Computed properties of La2Pd6Zn (P-3m1)

The starting structure is a calculated one from the Alexandria database (agm003506842).

Structure relaxed by r2SCAN in our DFT code. Relaxed separately: PBEsol (our DFT code) and the machine-learned potential PET-OMAD-S.

Computing times, on virtual CPUs of a shared AMD EPYC server
Method | k-points | One run
r2SCAN (our DFT code) | 6×6×5 | 42 s on 1 CPU
r2SCAN (VASP) | 6×6×5 | not given
PBEsol (our DFT code) | 6×6×5 | 23 s on 1 CPU
r2SCAN+SOC (our DFT code) | 6×6×5 | 44 s on 2 CPUs
HSE06 (our DFT code) | 6×6×5 | 46 s on 6 CPUs
PET-OMAD-S | n/a | under 1 s on 1 CPU
One run is the wall time to compute the 9-atom cell from scratch, at fixed geometry with those k-points, plus any analysis of its bands, orbitals and charges, which differs between methods.

The density of states is a broadened average over interpolated bands, and can be 20% or more from the value at the Fermi level itself.

The crystal is trigonal (P-3m1). Its primitive cell in extended XYZ format, in Å:
9
Lattice="5.7662 0 0 -2.8831 4.9937 0 0 0 5.9119" pbc="T T T"
Zn 0 0 0
Pd -1.396 4.135 4.072
Pd 4.28 0.858 1.839
Pd 0 1.717 4.072
Pd 2.883 3.277 1.839
Pd 1.396 4.135 4.072
Pd 1.487 0.858 1.839
La 0 3.329 1.143
La 2.883 1.665 4.768

Formation energy (eV/atom): r2SCAN gives −0.808, PBEsol gives −0.740, PET-OMAD-S gives −0.691
Volume per atom (Å³): r2SCAN gives 18.91, PBEsol gives 18.34, PET-OMAD-S gives 18.59
Bulk modulus (GPa): PBEsol gives 123, PET-OMAD-S gives 106
Density of states at E_F (states/eV per atom): r2SCAN gives 0.24, PBEsol gives 0.25
Shear modulus (GPa): PBEsol gives 34, PET-OMAD-S gives 30
Debye temperature from elasticity (K): PBEsol gives 237, PET-OMAD-S gives 222
Highest phonon at Γ (cm⁻¹): PBEsol gives 269, PET-OMAD-S gives 248

It has no band gap in r2SCAN. It has none in HSE06 either.

At 0 K, PBEsol finds no imaginary vibration at the zone centre.